Computed properties of Ag2Sn2Te3 (P21/c)

The starting structure is a calculated one from the Alexandria database (agm003307798).

Method
VASP relaxed the cell in PBEsol, with PBE PAW potentials (Ag, Sn_d, Te), a 520 eV cutoff, Gaussian smearing of 0.1 eV. That geometry also served for r2SCAN (VASP).

Computing times, on virtual CPUs of a shared Intel Xeon server
Method | k-points | One run
PBEsol (VASP) | 6×4×6 | 2.3 min on 12 CPUs
r2SCAN (VASP) | 6×4×6 | 3.4 min on 12 CPUs
HSE06 (VASP) | 4×2×3 | 34 min on 16 CPUs
One run is the wall time to compute the 14-atom cell from scratch, at fixed geometry with those k-points, plus any analysis of its bands, orbitals and charges, which differs between methods.

A machine-learned potential finds that this structure, once disturbed, distorts and gains at least 12 meV per atom. The density of states is a broadened average over interpolated bands, and can be 20% or more from the value at the Fermi level itself.

Structure
The crystal is monoclinic (P21/c). Its primitive cell in extended XYZ format, in Å:
14
Lattice="6.8391 0 -0.3637 0 9.0577 0 -3.963 0 6.2571" pbc="T T T"
Ag 2.693 1.082 0.433
Ag 0.183 7.975 5.46
Ag 2.165 5.611 2.331
Ag 0.711 3.446 3.562
Sn -2.399 6.339 5.637
Sn 5.275 2.719 0.256
Sn 3.294 1.81 3.385
Sn -0.418 7.248 2.509
Te 0 0 0
Te -1.982 4.529 3.129
Te -0.602 1.047 3.864
Te 3.479 8.01 2.029
Te 1.497 5.576 5.158
Te 1.379 3.481 0.736

Properties
Property | Method and value
Formation energy (eV/atom) | PBEsol gives −0.092
Volume per atom (Å³) | PBEsol gives 26.75
Density of states within 0.4 eV of E_F (states/eV per atom) | PBEsol gives 0.28, r2SCAN gives 0.22

It has no band gap in PBEsol. The machine-learned potential PET-OMat-S has no result, as it relaxes the parent to another structure.